Relaxed structures: LuAu

Films of LuAu with (110) faces were cut to different thicknesses. Each has the bulk's composition, and bare surfaces. The in-plane lattice was held at the bulk's, and all atoms relaxed.

The (110) surface of LuAu (Pm-3m), 5.0 Å film, relaxed in PBE (VASP):
4
Lattice="3.5367 0 0 0 5.0017 0 0 0 15.5018" pbc="T T F"
Lu 1.768 0 6.547
Au 0 2.501 6.653
Au 0 0 8.849
Lu 1.768 2.501 8.955

The (110) surface of LuAu (Pm-3m), 10.0 Å film, relaxed in PBE (VASP):
8
Lattice="3.5367 0 0 0 5.0017 0 0 0 20.5055" pbc="T T F"
Lu 1.768 0 6.508
Au 0 2.501 6.679
Au 0 0 8.933
Lu 1.768 2.501 9.017
Lu 1.768 0 11.488
Au 0 2.501 11.572
Au 0 0 13.827
Lu 1.768 2.501 13.997

The (110) surface of LuAu (Pm-3m), 15.0 Å film, relaxed in PBE (VASP):
12
Lattice="3.5367 0 0 0 5.0017 0 0 0 25.5092" pbc="T T F"
Lu 1.768 0 6.518
Au 0 2.501 6.66
Au 0 0 8.974
Lu 1.768 2.501 9.016
Lu 1.768 0 11.497
Au 0 2.501 11.545
Au 0 0 13.965
Lu 1.768 2.501 14.012
Lu 1.768 0 16.493
Au 0 2.501 16.535
Au 0 0 18.849
Lu 1.768 2.501 18.991

The (110) surface of LuAu (Pm-3m), 20.0 Å film, relaxed in PBE (VASP):
16
Lattice="3.5367 0 0 0 5.0017 0 0 0 30.5129" pbc="T T F"
Lu 1.768 0 6.517
Au 0 2.501 6.669
Au 0 0 8.974
Lu 1.768 2.501 9.019
Lu 1.768 0 11.509
Au 0 2.501 11.521
Au 0 0 14.008
Lu 1.768 2.501 14.009
Lu 1.768 0 16.504
Au 0 2.501 16.505
Au 0 0 18.992
Lu 1.768 2.501 19.004
Lu 1.768 0 21.493
Au 0 2.501 21.538
Au 0 0 23.844
Lu 1.768 2.501 23.995
